Relaxed structures: ZnGa2SeS3

In ZnGa2SeS3, every Ga atom was replaced by Al, Sc or In. Each began in the structure of ZnGa2SeS3, and the atoms and the lattice relaxed within its symmetry.

ZnGa2SeS3 (Cm), relaxed in r2SCAN (our DFT code):
{"group": "Cm", "cell": {"a": 7.397, "b": 7.482, "c": 6.555, "beta": 123.52}, "sites": [["Ga", "4b", 0.0019, 0.2467, 0.5041], ["S", "2a", 0.369, 0.5, 0.2553], ["S", "4b", 0.3749, 0.2415, 0.7545], ["Se", "2a", 0.3869, 0, 0.2326], ["Zn", "2a", 0.4907, 0.5, 0.995]]}

ZnGa2SeS3 (Cm), relaxed in LDA (CP2K):
{"group": "Cm", "cell": {"a": 7.286, "b": 7.368, "c": 6.408, "beta": 123.84}, "sites": [["Ga", "4b", 0.0019, 0.2467, 0.5042], ["S", "2a", 0.3581, 0.5, 0.2468], ["S", "4b", 0.3791, 0.2355, 0.763], ["Se", "2a", 0.3891, 0, 0.2238], ["Zn", "2a", 0.4906, 0.5, 0.9951]]}

ZnAl2SeS3 (Cm), relaxed in r2SCAN (our DFT code):
{"group": "Cm", "cell": {"a": 7.383, "b": 7.468, "c": 6.553, "beta": 123.47}, "sites": [["Al", "4b", 0.0022, 0.2459, 0.5047], ["S", "2a", 0.3741, 0.5, 0.2609], ["S", "4b", 0.3718, 0.2439, 0.7482], ["Se", "2a", 0.387, 0, 0.2379], ["Zn", "2a", 0.4911, 0.5, 0.9955]]}

ZnAl2SeS3 (Cm), relaxed in PBEsol (our DFT code):
{"group": "Cm", "cell": {"a": 7.334, "b": 7.417, "c": 6.489, "beta": 123.56}, "sites": [["Al", "4b", 0.002, 0.2461, 0.5047], ["S", "2a", 0.367, 0.5, 0.2553], ["S", "4b", 0.3744, 0.2399, 0.7541], ["Se", "2a", 0.3887, 0, 0.2314], ["Zn", "2a", 0.4914, 0.5, 0.9957]]}

ZnAl2SeS3 (Cm), relaxed in LDA (CP2K):
{"group": "Cm", "cell": {"a": 7.263, "b": 7.342, "c": 6.409, "beta": 123.71}, "sites": [["Al", "4b", 0.4977, 0.254, 0.4952], ["S", "2a", 0.1368, 0, 0.7471], ["S", "4b", 0.124, 0.2624, 0.2436], ["Se", "2a", 0.1104, 0.5, 0.7704], ["Zn", "2a", 0.0093, 0, 0.0047]]}

ZnSc2SeS3 (Cm), relaxed in PBEsol (our DFT code):
{"group": "Cm", "cell": {"a": 8.108, "b": 8.14, "c": 6.626, "beta": 127.15}, "sites": [["S", "2a", 0.3766, 0.5, 0.2425], ["S", "4b", 0.3782, 0.2574, 0.7616], ["Sc", "4b", 0.0026, 0.245, 0.507], ["Se", "2a", 0.3685, 0, 0.2235], ["Zn", "2a", 0.4932, 0.5, 0.9968]]}

ZnSc2SeS3 (Cm), relaxed in LDA (CP2K):
{"group": "Cm", "cell": {"a": 7.927, "b": 7.952, "c": 6.574, "beta": 126.74}, "sites": [["S", "2a", 0.3676, 0.5, 0.236], ["S", "4b", 0.3814, 0.2515, 0.7671], ["Sc", "4b", 0.0022, 0.2448, 0.5066], ["Se", "2a", 0.3725, 0, 0.22], ["Zn", "2a", 0.4927, 0.5, 0.9965]]}

ZnIn2SeS3 (Cm), relaxed in r2SCAN (our DFT code):
{"group": "Cm", "cell": {"a": 7.933, "b": 8.04, "c": 6.753, "beta": 125.21}, "sites": [["In", "4b", 0.0013, 0.2477, 0.5036], ["S", "2a", 0.3656, 0.5, 0.2345], ["S", "4b", 0.385, 0.2507, 0.775], ["Se", "2a", 0.37, 0, 0.2122], ["Zn", "2a", 0.4918, 0.5, 0.9961]]}

ZnIn2SeS3 (Cm), relaxed in PBEsol (our DFT code):
{"group": "Cm", "cell": {"a": 7.848, "b": 7.964, "c": 6.671, "beta": 125.21}, "sites": [["In", "4b", 0.499, 0.252, 0.4966], ["S", "2a", 0.1419, 0, 0.7711], ["S", "4b", 0.1123, 0.2536, 0.2186], ["Se", "2a", 0.1279, 0.5, 0.7949], ["Zn", "2a", 0.0077, 0, 0.0036]]}

ZnIn2SeS3 (Cm), relaxed in LDA (CP2K):
{"group": "Cm", "cell": {"a": 7.755, "b": 7.866, "c": 6.606, "beta": 125.26}, "sites": [["In", "4b", 0.4989, 0.2524, 0.4966], ["S", "2a", 0.1481, 0, 0.7761], ["S", "4b", 0.1099, 0.2567, 0.2148], ["Se", "2a", 0.1265, 0.5, 0.7976], ["Zn", "2a", 0.008, 0, 0.0037]]}

ZnSc2SeS3 (Cm), held on the lattice of ZnGa2SeS3, relaxed in r2SCAN (our DFT code):
{"group": "Cm", "cell": {"a": 7.396, "b": 7.483, "c": 6.555, "beta": 123.52}, "sites": [["S", "2a", 0.1572, 0, 0.7759], ["S", "4b", 0.1095, 0.2642, 0.2196], ["Sc", "4b", 0.4952, 0.2554, 0.4954], ["Se", "2a", 0.1222, 0.5, 0.7889], ["Zn", "2a", 0.0114, 0, 0.0052]]}

ZnSc2SeS3 (Cm), held on the lattice of ZnGa2SeS3, relaxed in PBEsol (our DFT code):
{"group": "Cm", "cell": {"a": 7.348, "b": 7.434, "c": 6.479, "beta": 123.65}, "sites": [["S", "2a", 0.3352, 0.5, 0.2201], ["S", "4b", 0.3931, 0.2319, 0.7843], ["Sc", "4b", 0.0056, 0.2442, 0.5047], ["Se", "2a", 0.3794, 0, 0.207], ["Zn", "2a", 0.4878, 0.5, 0.9949]]}

ZnSc2SeS3 (Cm), held on the lattice of ZnGa2SeS3, relaxed in LDA (CP2K):
{"group": "Cm", "cell": {"a": 7.286, "b": 7.368, "c": 6.408, "beta": 123.84}, "sites": [["S", "2a", 0.3321, 0.5, 0.2178], ["S", "4b", 0.3947, 0.2298, 0.786], ["Sc", "4b", 0.0061, 0.2435, 0.5049], ["Se", "2a", 0.38, 0, 0.2072], ["Zn", "2a", 0.4863, 0.5, 0.9932]]}
